Relaxed structures: SiGeO4

One point defect at a time was put into SiGeO4: Si vacancy; Ge-on-Si antisite; Si-on-Ge antisite. The perfect cell has 24 atoms. Its lattice was held, and the atoms relaxed.

A neutral Si vacancy in SiGeO4 (Pnc2), 24-atom cell, spin-polarized, relaxed in r2SCAN (VASP):
23
Lattice="-4.1958 0 4.6387 4.1958 0 4.6387 -4.1958 5.1808 0" pbc="T T T"
Ge -2.167 1.797 1.028
Ge -4.196 4.417 1.16
O -2.968 3.249 1.937
O 0.966 0.648 2.007
O -1.109 2.004 2.738
O -5.145 4.66 2.73
Si -0.025 0.826 3.473
Si -2.098 3.33 3.479
O -3.263 4.527 4.14
O -3.087 2.004 4.22
O -7.442 4.66 4.228
O 0.926 1.906 4.278
O -1.038 0.532 4.963
O 3.229 0.648 4.951
O -5.315 3.181 4.977
O -1.228 3.249 5.021
Ge -4.196 4.373 5.798
Ge -2.028 1.797 5.931
O 1.038 0.532 6.634
O -3.076 3.181 6.62
O -0.926 1.906 7.319
O -5.129 4.527 7.457
Si 0.025 0.826 8.124

A neutral Si vacancy in SiGeO4 (Pnc2), 24-atom cell, spin-polarized, relaxed in PBEsol (Quantum ESPRESSO):
23
Lattice="-4.2068 0 4.6513 4.2068 0 4.6513 -4.2068 5.1923 0" pbc="T T T"
Ge -2.151 1.835 1.034
Ge -4.207 4.433 1.163
O 0.982 0.653 2.027
O -3.007 3.241 1.967
O -5.171 4.69 2.704
O -1.121 2.014 2.752
Si -0.039 0.784 3.473
Si -2.103 3.356 3.489
O -3.085 2.014 4.225
O -3.245 4.552 4.169
O 0.914 1.907 4.288
O -7.45 4.69 4.273
O -1.019 0.547 4.976
O 3.224 0.653 4.95
O -5.315 3.174 4.973
O -1.2 3.241 5.01
Ge -4.207 4.328 5.814
Ge -2.056 1.835 5.943
O 1.019 0.547 6.652
O -3.099 3.174 6.655
O -0.914 1.907 7.341
O -5.169 4.552 7.46
Si 0.039 0.784 8.155

A neutral Ge-on-Si antisite in SiGeO4 (Pnc2), 24-atom cell, relaxed in r2SCAN (VASP):
24
Lattice="-4.1958 0 4.6387 4.1958 0 4.6387 -4.1958 5.1808 0" pbc="T T T"
Ge -2.094 1.755 1.19
Ge -4.196 4.367 1.16
O 0.947 0.616 2.001
O -3.03 3.202 2.002
O -5.167 4.647 2.705
O -1.093 1.999 2.759
Si 0.013 0.799 3.476
Si -2.098 3.394 3.479
O -3.103 1.999 4.199
O -3.198 4.583 4.208
O 1.071 1.959 4.258
O -7.42 4.647 4.253
O -0.94 0.588 4.942
O 3.249 0.616 4.958
O -5.326 3.172 5.019
O -1.166 3.202 4.957
Ge -2.101 1.755 5.768
Ge -4.196 4.369 5.798
O -3.066 3.172 6.578
O 0.94 0.588 6.655
O -1.071 1.959 7.339
O -5.193 4.583 7.389
Si -0.013 0.799 8.121
Ge -2.098 3.398 8.118

A neutral Ge-on-Si antisite in SiGeO4 (Pnc2), 24-atom cell, relaxed in PBEsol (Quantum ESPRESSO):
24
Lattice="-4.2068 0 4.6513 4.2068 0 4.6513 -4.2068 5.1923 0" pbc="T T T"
Ge -2.099 1.756 1.194
Ge -4.207 4.373 1.163
O 0.952 0.613 2.009
O -3.039 3.205 2.01
O -5.185 4.666 2.709
O -1.093 2.01 2.766
Si 0.015 0.801 3.486
Si -2.103 3.401 3.489
O -3.114 2.01 4.211
O -3.205 4.599 4.22
O 1.07 1.969 4.273
O -7.436 4.666 4.268
O -0.945 0.584 4.951
O 3.255 0.613 4.968
O -5.336 3.172 5.029
O -1.168 3.205 4.967
Ge -2.108 1.756 5.783
Ge -4.207 4.377 5.814
O -3.078 3.172 6.599
O 0.945 0.584 6.677
O -1.07 1.969 7.355
O -5.208 4.599 7.409
Si -0.015 0.801 8.142
Ge -2.103 3.408 8.14

A neutral Si-on-Ge antisite in SiGeO4 (Pnc2), 24-atom cell, relaxed in r2SCAN (VASP):
24
Lattice="-4.1958 0 4.6387 4.1958 0 4.6387 -4.1958 5.1808 0" pbc="T T T"
Ge -2.076 1.775 1.161
Ge -4.196 4.361 1.16
O 0.929 0.605 2.022
O -3.033 3.194 2.011
O -5.199 4.585 2.742
O -1.1 1.976 2.757
Si -0.001 0.782 3.507
Si -2.098 3.387 3.479
O -3.096 1.976 4.201
O 1.11 2.007 4.221
O -7.388 4.585 4.216
O -3.223 4.569 4.276
O 3.267 0.605 4.936
O -1.163 3.194 4.947
O -0.911 0.574 4.997
O -5.32 3.252 4.996
Ge -2.119 1.775 5.797
Si -4.196 4.387 5.798
O 0.911 0.574 6.6
O -3.072 3.252 6.6
O -5.169 4.569 7.321
O -1.11 2.007 7.375
Si 0.001 0.782 8.09
Si -2.098 3.397 8.118

A neutral Si-on-Ge antisite in SiGeO4 (Pnc2), 24-atom cell, relaxed in PBEsol (Quantum ESPRESSO):
24
Lattice="-4.2068 0 4.6513 4.2068 0 4.6513 -4.2068 5.1923 0" pbc="T T T"
Ge -2.081 1.778 1.163
Ge -4.207 4.369 1.163
O 0.934 0.602 2.031
O -3.044 3.197 2.02
O -5.215 4.602 2.749
O -1.1 1.986 2.763
Si -0.002 0.782 3.517
Si -2.103 3.393 3.489
O -3.107 1.986 4.214
O 1.11 2.017 4.234
O -7.405 4.602 4.228
O -3.23 4.583 4.29
O 3.273 0.602 4.946
O -0.915 0.571 5.009
O -1.163 3.197 4.957
O -5.333 3.257 5.007
Ge -2.126 1.778 5.814
Si -4.207 4.397 5.814
O 0.915 0.571 6.619
O -3.081 3.257 6.621
O -5.184 4.583 7.338
O -1.11 2.017 7.395
Si 0.002 0.782 8.111
Si -2.103 3.402 8.14
